Crystal record: InGeBi (Cm)

This crystal was modelled from InSnBi (I4mm) by replacing Sn by Ge.

The geometry is from PBEsol (our DFT code, 420 eV cutoff) under symmetry constraints. Values from the hybrid HSE06 (our DFT code) and BEEF-vdW (VASP) follow a separate relaxation.

Computing times, on virtual CPUs of a shared Intel Xeon server
Method | k-points | One run
PBEsol (our DFT code) | 12×12×6 | 3.3 min on 1 CPU
BEEF-vdW (VASP) | 12×12×6 | not given
HSE06 (our DFT code) | 10×10×5 | 2.9 min on 4 CPUs
HSE06 (VASP) | 10×10×6 | not given
RPA@r2SCAN (VASP) | n/a | not given
One run is the wall time to compute the 3-atom cell from scratch, at fixed geometry with those k-points, plus any analysis of its bands, orbitals and charges, which differs between methods. HSE06 (VASP) takes its exact exchange from every second k-point along each axis. The RPA's time for a cell covers about twenty starts of its program, on the primitive cell and several k-meshes, which count as one run.

The Fermi velocity is from interpolated bands, which at times puts it 10 to 20% too low. HSE06 tends to make a metal's bands too wide and its moments too large, so a GGA is often nearer to measurement. BEEF-vdW is a GGA with nonlocal correlation for dispersion forces, fitted with surface chemistry in mind. The density of states is a broadened average over interpolated bands, and can be 20% or more from the value at the Fermi level itself.

data_InGeBi
_symmetry_space_group_name_H-M 'Cm'
_symmetry_Int_Tables_number 8
_cell_length_a 5.054
_cell_length_b 4.88
_cell_length_c 6.521
_cell_angle_alpha 90
_cell_angle_beta 111.57
_cell_angle_gamma 90
loop_
_atom_site_label
_atom_site_fract_x
_atom_site_fract_y
_atom_site_fract_z
In1 0.0158 0 0.0243
Ge1 0.6577 0 0.3166
Bi1 0.3106 0 0.6273

At 0 K, PBEsol finds almost no stiffness against one strain. The machine-learned potential SevenNet-0 relaxes the crystal into a higher symmetry, or very nearly so. In PBEsol it is unstable against its elements. The RPA's numerical error is about 5 meV per atom in a crystal with a clear gap and 15 in one without, or at times three times that, so it doesn't resolve smaller differences. In RPA@r2SCAN (VASP), at the PBEsol geometry and so with some strain energy, this crystal's formation energy from the elements is 0.256 eV/atom.

Property | Method and value
Formation energy (eV/atom) | PBEsol gives 0.151, HSE06 gives 0.242, BEEF-vdW gives 0.190
Volume per atom (Å³) | PBEsol gives 24.93, HSE06 gives 25.83, BEEF-vdW gives 27.93
Density of states at E_F (states/eV per atom) | PBEsol gives 0.54, HSE06 gives 0.39, BEEF-vdW gives 0.65
Highest phonon at Γ (cm⁻¹) | PBEsol gives 105, HSE06 gives 98
Mean Fermi velocity (10⁵ m/s) | PBEsol gives 10.1, HSE06 gives 11.8, BEEF-vdW gives 8.5

It has no band gap in PBEsol, and the states at the Fermi level are mainly Bi p and Ge p. It has none in HSE06 either. r2SCAN in our DFT code has no result, as its relaxation didn't settle in 14 steps. r2SCAN in the program GPAW has no result, as its relaxation didn't settle in 14 steps.